Relaxed structures: V2Se5

Hydrostatic pressure was applied to V2Se5. The atoms and the lattice relaxed at each pressure.

V2Se5 (I4/mmm), at 2 GPa, relaxed in PBEsol (VASP):
{"group": "I4/mmm", "cell": {"a": 6.364, "c": 11.073}, "sites": [["Se", "2a", 0, 0, 0], ["Se", "8f", 0.25, 0.25, 0.25], ["V", "4e", 0, 0, 0.2003]]}

V2Se5 (I4/mmm), at 4 GPa, relaxed in PBEsol (VASP):
{"group": "I4/mmm", "cell": {"a": 6.385, "c": 10.467}, "sites": [["Se", "2a", 0, 0, 0], ["Se", "8f", 0.25, 0.25, 0.25], ["V", "4e", 0, 0, 0.209]]}

V2Se5 (I4/mmm), at 6 GPa, relaxed in PBEsol (VASP):
{"group": "I4/mmm", "cell": {"a": 6.588, "c": 7.404}, "sites": [["Se", "2a", 0, 0, 0], ["Se", "8f", 0.25, 0.25, 0.25], ["V", "4e", 0, 0, 0.2929]]}
